Computed properties of BaLa5S8 (I-4)

This crystal was derived from CaLa5S8 (I-4) by replacing Ca by Ba.

Our DFT code relaxed the cell in r2SCAN, with our DFT code's soft PAW datasets, plane waves to 500 eV, Gaussian smearing of 0.1 eV. A copy was also relaxed with the hybrid HSE06 (our DFT code) and PBEsol (our DFT code).

Computing times, on virtual CPUs of a shared AMD EPYC server
Method | k-points | One run
r2SCAN (our DFT code) | 5×5×5 | 93 s on 1 CPU
PBEsol (our DFT code) | 5×5×5 | 53 s on 1 CPU
r2SCAN+SOC (our DFT code) | 5×5×5 | 2.2 min on 2 CPUs
TM (VASP) | 5×5×5 | not given
HSE06 (our DFT code) | 5×5×5 | 1.9 min on 8 CPUs
One run is the wall time to compute the 14-atom cell from scratch, at fixed geometry with those k-points, plus any analysis of its bands, orbitals and charges, which differs between methods.

The formation energy's elemental references include the S8 molecule. HSE06 tends to make a metal's bands too wide and its moments too large, so a GGA is often nearer to measurement. The density of states is a broadened average over interpolated bands, and can be 20% or more from the value at the Fermi level itself.

data_BaLa5S8
_symmetry_space_group_name_H-M 'I-4'
_symmetry_Int_Tables_number 82
_cell_length_a 8.878
_cell_length_b 8.878
_cell_length_c 8.816
_cell_angle_alpha 90
_cell_angle_beta 90
_cell_angle_gamma 90
loop_
_atom_site_label
_atom_site_fract_x
_atom_site_fract_y
_atom_site_fract_z
S1 0.077 0.6658 0.0528
S2 0.1805 0.0741 0.3089
Ba1 0 0 0
La1 0.5 0 0.25
La2 0.249 0.373 0.1273

Formation energy (eV/atom): r2SCAN gives −2.501, HSE06 gives −2.385, PBEsol gives −2.246
Volume per atom (Å³): r2SCAN gives 24.82, HSE06 gives 24.43, PBEsol gives 23.56
Bulk modulus (GPa): r2SCAN gives 70, HSE06 gives 72, PBEsol gives 77
Density of states within 0.4 eV of E_F (states/eV per atom): r2SCAN gives 0.62, HSE06 gives 0.48, PBEsol gives 0.58
Shear modulus (GPa): r2SCAN gives 33, HSE06 gives 24, PBEsol gives 39
Debye temperature from elasticity (K): r2SCAN gives 286, HSE06 gives 246, PBEsol gives 308

It has no band gap in r2SCAN, and the states at the Fermi level are mainly La d and La f. It has none in HSE06 either.

At 0 K, PBEsol finds no imaginary vibration at the zone centre.